Relaxed structures: BaMnSb2

A uniaxial stress strained BaMnSb2 along [001]. Positive strain is tensile. The atoms and the rest of the lattice relaxed, so that the only stress is the imposed one.

BaMnSb2 (I4/mmm), spin-polarized, unstable to distortion according to a learned potential, relaxed in PBEsol:
{"group": "I4/mmm", "cell": {"a": 4.387, "c": 23.909}, "sites": [["Ba", "4e", 0, 0, 0.1154], ["Mn", "4d", 0, 0.5, 0.25], ["Sb", "4c", 0, 0.5, 0], ["Sb", "4e", 0, 0, 0.3147]]}

BaMnSb2 (I4/mmm), -1.5% uniaxial strain along [001], spin-polarized, relaxed in PBEsol:
{"group": "I4/mmm", "cell": {"a": 4.406, "c": 23.555}, "sites": [["Ba", "4e", 0, 0, 0.1161], ["Mn", "4d", 0, 0.5, 0.25], ["Sb", "4c", 0, 0.5, 0], ["Sb", "4e", 0, 0, 0.3149]]}

BaMnSb2 (I4/mmm), -0.75% uniaxial strain along [001], spin-polarized, relaxed in PBEsol:
{"group": "I4/mmm", "cell": {"a": 4.396, "c": 23.734}, "sites": [["Ba", "4e", 0, 0, 0.1157], ["Mn", "4d", 0, 0.5, 0.25], ["Sb", "4c", 0, 0.5, 0], ["Sb", "4e", 0, 0, 0.3148]]}

BaMnSb2 (I4/mmm), +1.5% uniaxial strain along [001], other dimensions held, spin-polarized, relaxed in PBEsol:
{"group": "I4/mmm", "cell": {"a": 4.388, "c": 24.272}, "sites": [["Ba", "4e", 0, 0, 0.1147], ["Mn", "4d", 0, 0.5, 0.25], ["Sb", "4c", 0, 0.5, 0], ["Sb", "4e", 0, 0, 0.3142]]}
